Magnetic moments of TlPVO4 (C2/c)

The starting structure is that of TlCuPO4 (C2/c), with Cu replaced by V.

VASP relaxed the atoms and the lattice in PBE+U, with PBE PAW potentials (O, P, V_pv, Tl_d), a 520 eV cutoff, Gaussian smearing of 0.05 eV, U = 3.25 eV on V d and 5×5×1 k-points along the computed cell's own vectors. r2SCAN was run once at that geometry, with no U, from the same starting spins. The spins are collinear and spin–orbit coupling is left out, so no moment has an orbital part. An atom's moment is the part within a sphere round it, so the atoms' moments needn't add up to the cell's. In a test, such moments on V to Ni lay typically 0.2 to 0.4 μB from measured ordered moments. In a test, a search of spin orders like the one below ended with antiparallel spins for three in four known antiferromagnets, and with parallel ones for seven in eight ferromagnets.

Computing times, on virtual CPUs of a shared Intel Xeon server
Method | k-points | Work | Runs | Total CPU time
PBE+U (VASP) | 5×5×1 | 1 cell of 28 atoms, relaxed | 8 | 3.7 h
r2SCAN (VASP) | 5×5×1 | 1 cell of 28 atoms, fixed geometry | 1 | 60 min
A total includes any relaxation, mostly from another method's geometry, and further runs for band edges, spin states, other properties or references, whose cells and meshes can differ.

The atoms moved far, or the cell changed much in shape, as it relaxed. So its bonds may not be those of the starting structure. The PBE+U formation energy is against the pure elements, each relaxed by the same method but with no U on V. It includes the fitted corrections of Wang et al. (2021) that the Materials Project uses: −0.687 eV for each O and −1.700 eV for each V. In a test on known compounds, such values lay typically 0.05 eV per atom from measured enthalpies, and over 0.18 in one case of ten. It doesn't show whether the crystal is stable against other compounds.

Net spin moment of the 28-atom cell: PBE+U gives 0.00 μB, r2SCAN gives 0.00 μB
Formation energy: PBE+U gives −2.295 eV/atom
Volume: PBE+U gives 16.10 Å³ per atom

In PBE+U the state given has antiparallel spins that cancel, and a gap at the computed k-points. Its spins started with sizes of 3 μB on V. The crystal was first relaxed from a start with parallel spins, and two other patterns of signs were then tried at that geometry. The lower lay 34 meV per atom of V below the first state, so it was relaxed in its turn and is the one given. The first had parallel spins, with a net moment of 12.00 μB for this cell. An order that wasn't tried may lie lower. The relaxation kept the symmetry of the atoms and their starting spins. Any distortions of under 0.02 Å were then averaged out.

The crystal is monoclinic (C2/c). Its 28-atom cell in POSCAR format:
TlPVO4
1.0
3.2019 -3.8969 0.2321
3.2019 3.8969 0.2321
-0.173 0 18.0473
O P V Tl
16 4 4 4
Direct
0.0467 0.366 0.7015
0.634 0.9533 0.7985
0.9533 0.634 0.2985
0.366 0.0467 0.2015
0.789 0.4766 0.433
0.5234 0.211 0.067
0.211 0.5234 0.567
0.4766 0.789 0.933
0.5379 0.5152 0.6708
0.4848 0.4621 0.8292
0.4621 0.4848 0.3292
0.5152 0.5379 0.1708
0.2022 0.855 0.6709
0.145 0.7978 0.8291
0.7978 0.145 0.3291
0.855 0.2022 0.1709
0.2549 0.5727 0.649
0.4273 0.7451 0.851
0.7451 0.4273 0.351
0.5727 0.2549 0.149
0.3386 0.1573 0.7503
0.8427 0.6614 0.7497
0.6614 0.8427 0.2497
0.1573 0.3386 0.2503
0.7459 0.193 0.5642
0.807 0.2541 0.9358
0.2541 0.807 0.4358
0.193 0.7459 0.0642

Spin moments in μB, in the same order of atoms:
PBE+U: 0.00 0.00 0.00 0.00 0.00 0.00 0.00 0.00 0.00 0.00 0.00 0.00 0.00 0.00 0.00 0.00 0.00 0.00 0.00 0.00 2.70 −2.70 2.70 −2.70 0.00 0.00 0.00 0.00
r2SCAN: 0.00 0.00 0.00 0.00 0.00 0.00 0.00 0.00 0.00 0.00 0.00 0.00 0.01 −0.01 0.01 −0.01 0.00 0.00 0.00 0.00 2.62 −2.62 2.62 −2.62 0.00 0.00 0.00 0.00